Orthorhombic Mg3Sc3AgAu2Zn3 from first principles

This crystal was modelled from MgScAgZn (F-43m) by replacing 66.7% of the Ag by Au in an ordered pattern.

Method
We optimised the atoms and lattice with plane-wave r2SCAN, keeping the symmetry. For comparison we relaxed it with the hybrid HSE06 and PBEsol.

Computing times, on virtual CPUs of a shared AMD EPYC server
Method | k-points | One run
r2SCAN | 7×7×7 | 3.5 min on 1 CPU
PBEsol | 7×7×7 | 2.3 min on 1 CPU
HSE06 | 7×7×7 | 93 s on 16 CPUs
HISS | 7×7×7 | 96 s on 16 CPUs
One run is the wall time to compute the 12-atom cell from scratch, at fixed geometry with those k-points, plus any analysis of its bands, orbitals and charges, which differs between methods.

HSE06 tends to make a metal's bands too wide and its moments too large, so a GGA is often nearer to measurement. The density of states is a broadened average over interpolated bands, and can be 20% or more from the value at the Fermi level itself.

Structure
The crystal is orthorhombic (Imm2). Its primitive cell in fractional coordinates:
a, b, c = 4.673, 6.593, 8.093 Å; α, β, γ = 114.04°, 73.22°, 90°
Mg 0.6672 0.8321 0.6655
Mg 0 0.5015 0
Mg 0.3328 0.1666 0.3345
Sc 0 0.9934 0
Sc 0.3311 0.672 0.3377
Sc 0.6689 0.3343 0.6623
Zn 0.8374 0.4138 0.3252
Zn 0.1626 0.0887 0.6748
Zn 0.5 0.7479 0
Ag 0.5 0.2506 0
Au 0.8326 0.9169 0.3347
Au 0.1674 0.5822 0.6653

Properties
Property | Method and value
Formation energy (eV/atom) | r2SCAN gives −0.486, HSE06 gives −0.463, PBEsol gives −0.473
Volume per atom (Å³) | r2SCAN gives 18.00, HSE06 gives 18.31, PBEsol gives 17.64
Bulk modulus (GPa) | PBEsol gives 86
Density of states within 0.4 eV of E_F (states/eV per atom) | r2SCAN gives 0.45, HSE06 gives 0.40, PBEsol gives 0.47
Shear modulus (GPa) | PBEsol gives 36
Debye temperature from elasticity (K) | PBEsol gives 288

It has no band gap in r2SCAN. It has none in HSE06 or HISS either.

Stability
At 0 K, r2SCAN finds no imaginary vibration at the zone centre.